Relaxed structures: ZnIn2VO6

One point defect at a time was put into ZnIn2VO6: In vacancy (site 1 of 2); V-on-In antisite (site 1 of 2). The perfect cell has 30 atoms. Its lattice was held, and the atoms relaxed.

ZnIn2VO6 (P1), spin-polarized, relaxed in r2SCAN:
30
Lattice="2.7045 -1.7194 -4.7102 -5.0364 2.9591 -4.7176 7.8992 4.6823 0.0098" pbc="T T T"
Zn -2.336 1.242 -9.414
In 0.156 2.84 -8.509
O -0.956 1.157 -7.738
O 4.322 4.594 -7.636
O 1.995 2.963 -7.55
V 2.801 4.481 -6.778
V 8.014 4.482 -6.772
In -2.507 1.439 -6.173
In 2.706 1.44 -6.168
O 3.74 -0.192 -5.385
O 0.733 1.222 -5.423
O 5.946 1.223 -5.417
O -1.676 3.213 -5.36
O 3.538 3.215 -5.355
O 1.213 4.488 -5.387
O 6.426 4.489 -5.381
O 3.419 5.903 -5.419
O 8.751 3.216 -5.349
Zn 0.173 2.963 -4.698
Zn 5.386 2.964 -4.692
In 2.665 4.56 -3.793
In 7.878 4.562 -3.787
O 1.553 2.877 -3.022
O 6.767 2.878 -3.016
O -1.068 1.632 -2.93
O 4.145 1.633 -2.924
O 1.819 0.002 -2.838
O 4.504 4.683 -2.834
V 2.624 1.52 -2.066
In 5.215 3.161 -1.452

ZnIn2VO6 (P1), spin-polarized, relaxed in PBEsol:
30
Lattice="2.7123 -1.7138 -4.6746 -5.0495 2.9598 -4.6848 7.9125 4.6641 0.0053" pbc="T T T"
In 0.152 2.844 -8.428
O -0.944 1.143 -7.674
O 4.336 4.599 -7.597
O 2.028 2.963 -7.515
V 2.798 4.477 -6.736
V 8.022 4.474 -6.731
In -2.519 1.434 -6.112
In 2.706 1.431 -6.106
O 0.719 1.222 -5.393
O 5.944 1.219 -5.388
O 1.213 4.464 -5.351
O 3.407 5.89 -5.393
O 3.75 -0.206 -5.346
O -1.686 3.225 -5.332
O 3.539 3.221 -5.326
O 8.763 3.218 -5.321
O 6.438 4.461 -5.346
Zn 0.154 2.959 -4.66
Zn 5.378 2.955 -4.654
Zn 10.603 2.952 -4.649
In 2.664 4.555 -3.748
In 7.889 4.552 -3.743
O 1.568 2.853 -2.995
O 6.793 2.85 -2.99
O -1.064 1.646 -2.922
O 4.16 1.642 -2.917
O 1.853 0.007 -2.835
O 4.541 4.674 -2.835
V 2.622 1.52 -2.056
In 5.218 3.142 -1.427

ZnIn2VO6 (P1), spin-polarized, relaxed in r2SCAN+D3(BJ)-ATM:
30
Lattice="2.6915 -1.7104 -4.6795 -5.0425 2.9585 -4.7097 7.8882 4.666 0.0222" pbc="T T T"
Zn 5.523 5.92 -9.332
In 0.135 2.843 -8.465
O -0.969 1.159 -7.705
O 4.304 4.597 -7.604
O 1.987 2.953 -7.528
V 2.778 4.474 -6.746
V 7.986 4.473 -6.729
In -2.521 1.441 -6.142
In 2.686 1.44 -6.125
O 3.724 -0.193 -5.354
O 0.714 1.229 -5.396
O 5.921 1.228 -5.379
O 1.197 4.475 -5.366
O 3.394 5.896 -5.391
O -1.687 3.214 -5.348
O 3.52 3.213 -5.33
O 8.728 3.212 -5.313
O 6.405 4.474 -5.349
Zn 0.15 2.963 -4.657
Zn 5.358 2.963 -4.64
In 2.651 4.553 -3.768
In 7.858 4.552 -3.75
O 1.547 2.868 -3.008
O 6.754 2.868 -2.99
O -1.069 1.641 -2.93
O 4.139 1.64 -2.912
O 1.822 -0.004 -2.836
O 4.503 4.663 -2.831
V 2.613 1.516 -2.054
In 5.202 3.149 -1.428

A neutral In vacancy (site 1 of 2) in ZnIn2VO6 (P1), 30-atom cell, spin-polarized, relaxed in r2SCAN:
29
Lattice="2.7045 -1.7194 -4.7102 -5.0364 2.9591 -4.7176 7.8992 4.6823 0.0098" pbc="T T T"
In 0.216 3.071 -8.519
O -0.792 1.113 -7.86
O 4.321 4.445 -7.574
O 1.996 3.08 -7.434
V 7.791 4.569 -6.903
V 2.888 4.61 -6.715
In 2.661 1.376 -6.25
O 0.719 1.19 -5.469
O 6.566 4.477 -5.514
O 3.338 5.72 -5.375
O 3.747 -0.177 -5.336
O 5.987 1.403 -5.347
O 3.437 3.158 -5.31
O -1.764 3.407 -5.343
O 1.078 4.433 -5.276
O 8.853 3.147 -5.211
Zn 5.303 3.159 -5.077
Zn 0.019 2.882 -4.996
Zn 2.972 7.559 -4.751
In 2.578 4.422 -3.762
In 7.883 4.563 -3.843
O 1.876 0.083 -2.9
O -1.09 1.565 -2.867
O 4.541 4.733 -2.876
O 4.142 1.655 -2.806
O 1.646 2.784 -2.841
O 6.919 2.889 -2.846
V 2.581 1.322 -2.028
In 5.238 3.184 -1.359

A neutral In vacancy (site 1 of 2) in ZnIn2VO6 (P1), 30-atom cell, spin-polarized, relaxed in PBEsol:
29
Lattice="2.7123 -1.7138 -4.6746 -5.0495 2.9598 -4.6848 7.9125 4.6641 0.0053" pbc="T T T"
In 0.211 3.07 -8.429
O -0.798 1.112 -7.814
O 4.328 4.463 -7.544
O 2.029 3.065 -7.417
V 7.812 4.554 -6.859
V 2.888 4.605 -6.679
In 2.665 1.38 -6.179
O 6.58 4.452 -5.485
O 0.712 1.195 -5.432
O 3.763 -0.182 -5.292
O 5.976 1.385 -5.336
O 3.454 3.168 -5.279
O -1.748 3.405 -5.305
O 1.087 4.398 -5.263
O 3.326 5.722 -5.35
O 8.872 3.149 -5.207
Zn 5.316 3.146 -5.01
Zn 0.019 2.869 -4.806
Zn 2.959 7.546 -4.703
In 7.901 4.546 -3.808
In 2.577 4.417 -3.724
O 1.888 0.075 -2.88
O -1.083 1.591 -2.879
O 1.612 2.768 -2.857
O 6.913 2.865 -2.856
O 4.565 4.715 -2.882
O 4.14 1.674 -2.806
V 2.594 1.316 -2
In 5.241 3.158 -1.343

A neutral In vacancy (site 1 of 2) in ZnIn2VO6 (P1), 30-atom cell, spin-polarized, relaxed in r2SCAN+D3(BJ)-ATM:
29
Lattice="2.6915 -1.7104 -4.6795 -5.0425 2.9585 -4.7097 7.8882 4.666 0.0222" pbc="T T T"
In 0.193 3.065 -8.462
O -0.812 1.121 -7.826
O 4.307 4.471 -7.563
O 2 3.069 -7.426
V 7.761 4.561 -6.856
V 2.876 4.607 -6.692
In 2.644 1.383 -6.198
O 6.538 4.459 -5.488
O 0.699 1.198 -5.443
O 3.313 5.723 -5.364
O 3.732 -0.178 -5.302
O 5.954 1.394 -5.313
O 3.433 3.168 -5.295
O -1.763 3.396 -5.336
O 1.065 4.41 -5.26
O 8.822 3.15 -5.198
Zn 5.29 3.145 -4.967
Zn 0.004 2.873 -4.844
Zn 2.933 7.548 -4.701
In 7.863 4.555 -3.807
In 2.564 4.416 -3.739
O 1.879 0.069 -2.894
O -1.083 1.591 -2.889
O 1.618 2.77 -2.852
O 4.543 4.714 -2.882
O 4.125 1.671 -2.803
O 6.891 2.874 -2.842
V 2.573 1.307 -2.007
In 5.222 3.16 -1.343

A neutral V-on-In antisite (site 1 of 2) in ZnIn2VO6 (P1), 30-atom cell, spin-polarized, relaxed in r2SCAN:
30
Lattice="2.7045 -1.7194 -4.7102 -5.0364 2.9591 -4.7176 7.8992 4.6823 0.0098" pbc="T T T"
Zn 5.551 5.916 -9.394
In 0.167 2.827 -8.495
O -1.019 1.228 -7.65
O 2.042 2.975 -7.581
O 4.429 4.609 -7.629
V 2.876 4.519 -6.779
V 7.956 4.523 -6.743
V 5.3 6.068 -6.297
In 2.72 1.448 -6.191
O 3.58 5.949 -5.455
O 3.733 -0.197 -5.372
O 0.754 1.244 -5.396
O 5.967 1.188 -5.392
O -1.77 3.063 -5.394
O 3.575 3.229 -5.362
O 1.246 4.503 -5.384
O 6.35 4.627 -5.412
O 8.711 3.23 -5.329
Zn 0.118 2.984 -4.762
Zn 5.445 2.981 -4.765
In 2.661 4.497 -3.782
In 7.856 4.626 -3.788
O 1.557 2.822 -3.014
O 6.797 2.921 -3.013
O 4.145 1.594 -2.876
O -1.113 1.651 -2.895
O 1.81 -0.105 -2.79
O 4.463 4.708 -2.796
V 2.617 1.428 -2.03
In 5.22 3.159 -1.478

A neutral V-on-In antisite (site 1 of 2) in ZnIn2VO6 (P1), 30-atom cell, spin-polarized, relaxed in PBEsol:
30
Lattice="2.7123 -1.7138 -4.6746 -5.0495 2.9598 -4.6848 7.9125 4.6641 0.0053" pbc="T T T"
In 0.169 2.854 -8.4
O -1.002 1.23 -7.577
O 2.103 2.962 -7.575
O 4.491 4.652 -7.584
V 0.034 -0.135 -6.703
V 2.875 4.52 -6.726
V 5.321 6.053 -6.272
In 2.717 1.435 -6.128
O 3.616 5.951 -5.465
O 0.737 1.247 -5.36
O 5.966 1.167 -5.359
O -1.792 2.997 -5.394
O 1.255 4.477 -5.354
O 6.326 4.632 -5.382
O 3.749 -0.224 -5.323
O 3.583 3.231 -5.326
O 8.708 3.235 -5.3
Zn 0.092 2.983 -4.69
Zn 5.441 2.968 -4.724
Zn 10.57 2.938 -4.643
In 2.651 4.489 -3.727
In 7.844 4.625 -3.74
O 1.581 2.783 -2.977
O 6.809 2.894 -2.995
O -1.108 1.683 -2.884
O 1.83 -0.108 -2.802
O 4.163 1.594 -2.845
O 4.496 4.715 -2.795
V 2.598 1.403 -2.014
In 5.22 3.138 -1.462

A neutral V-on-In antisite (site 1 of 2) in ZnIn2VO6 (P1), 30-atom cell, spin-polarized, relaxed in r2SCAN+D3(BJ)-ATM:
30
Lattice="2.6915 -1.7104 -4.6795 -5.0425 2.9585 -4.7097 7.8882 4.666 0.0222" pbc="T T T"
Zn 5.512 5.911 -9.33
In 0.146 2.83 -8.451
O -1.034 1.232 -7.618
O 2.033 2.964 -7.561
O 4.409 4.607 -7.599
V 2.853 4.511 -6.749
V 7.928 4.513 -6.698
V 5.279 6.055 -6.257
In 2.699 1.448 -6.149
O 5.941 1.192 -5.351
O 0.734 1.252 -5.369
O -1.784 3.061 -5.379
O 1.233 4.491 -5.365
O 6.327 4.613 -5.379
O 3.557 5.941 -5.428
O 3.716 -0.195 -5.34
O 3.558 3.226 -5.337
O 8.687 3.226 -5.291
Zn 0.095 2.987 -4.716
Zn 5.416 2.978 -4.706
In 2.649 4.489 -3.759
In 7.837 4.618 -3.751
O 1.551 2.813 -3
O 6.784 2.91 -2.989
O 4.139 1.601 -2.863
O -1.114 1.661 -2.894
O 1.81 -0.108 -2.786
O 4.463 4.685 -2.794
V 2.607 1.426 -2.018
In 5.207 3.147 -1.454

A neutral V-on-In antisite (site 1 of 2) in ZnIn2VO6 (P1), 30-atom cell, spin-polarized, relaxed in HSE06:
30
Lattice="2.7151 -1.7247 -4.7526 -5.002 2.9472 -4.7213 7.883 4.6892 -0.0145" pbc="T T T"
In 0.199 2.814 -8.558
O -0.971 1.221 -7.691
O 2.017 3.002 -7.566
O 4.402 4.587 -7.63
V 0.1 -0.174 -6.785
V 2.882 4.504 -6.809
V 5.368 6.079 -6.351
In 2.746 1.44 -6.256
O 5.988 1.177 -5.454
O 6.386 4.622 -5.453
O 3.575 5.91 -5.506
O 3.756 -0.185 -5.424
O 0.797 1.212 -5.437
O -1.725 3.079 -5.401
O 3.571 3.21 -5.396
O 8.715 3.217 -5.389
O 1.262 4.522 -5.398
Zn 5.464 2.978 -4.86
Zn 0.172 2.962 -4.843
In 2.68 4.501 -3.824
In 7.866 4.602 -3.842
O 6.783 2.916 -3.05
O 1.564 2.844 -3.03
O -1.109 1.61 -2.886
O 4.124 1.573 -2.894
O 1.792 -0.076 -2.782
O 4.44 4.724 -2.797
V 2.622 1.437 -2.045
In 5.214 3.168 -1.524
Zn 7.902 4.669 -0.076
